Relaxed structures: HfZrN2

The amount of Ta in HfZrN2 was varied, by putting it in place of one Zr atom (site 3 of 4) in cells of 48 and 16 atoms. In each cell the atoms and the lattice relaxed.

Ta substituting for Zr (site 3 of 4) in HfZrN2 (P3m1), 8.33% Ta, relaxed in PBE (VASP):
{"group": "P31m", "cell": {"a": 5.477, "c": 21.874}, "sites": [["Hf", "1a", 0, 0, 0.0627], ["Hf", "1a", 0, 0, 0.3133], ["Hf", "1a", 0, 0, 0.8121], ["Hf", "2b", "1/3", "2/3", 0.0627], ["Hf", "2b", "1/3", "2/3", 0.313], ["Hf", "2b", "1/3", "2/3", 0.8123], ["Hf", "3c", 0, 0.6656, 0.4371], ["N", "3c", 0, 0.3248, 0.4991], ["N", "3c", 0, 0.3248, 0.6234], ["N", "3c", 0, 0.333, 0.3754], ["N", "3c", 0, 0.3331, 0.2518], ["N", "3c", 0, 0.3331, 0.7508], ["N", "3c", 0, 0.3331, 0.8739], ["N", "3c", 0, 0.3333, 0.0013], ["N", "3c", 0, 0.3334, 0.1244], ["Ta", "1a", 0, 0, 0.5619], ["Zr", "2b", "1/3", "2/3", 0.5617], ["Zr", "3c", 0, 0.6659, 0.6875], ["Zr", "3c", 0, 0.6666, 0.9375], ["Zr", "3c", 0, 0.6666, 0.1879]]}

Ta substituting for Zr (site 3 of 4) in HfZrN2 (P3m1), 25% Ta, relaxed in PBE (VASP):
16
Lattice="3.1416 0 0 -1.5708 2.7207 0 0 0 21.927" pbc="T T T"
Zr 0 1.814 1.365
N 0 0 2.772
Hf 1.571 0.907 4.128
N 0 0 5.471
Zr 0 1.814 6.837
N 0 0 8.312
Ta 1.571 0.907 9.611
N 0 0 10.937
Hf 0 1.814 12.363
N 0 0 13.685
Hf 1.571 0.907 15.047
N 0 0 16.394
Zr 0 1.814 17.811
N 0 0 19.2
Hf 1.571 0.907 20.55
N 0 0 21.897
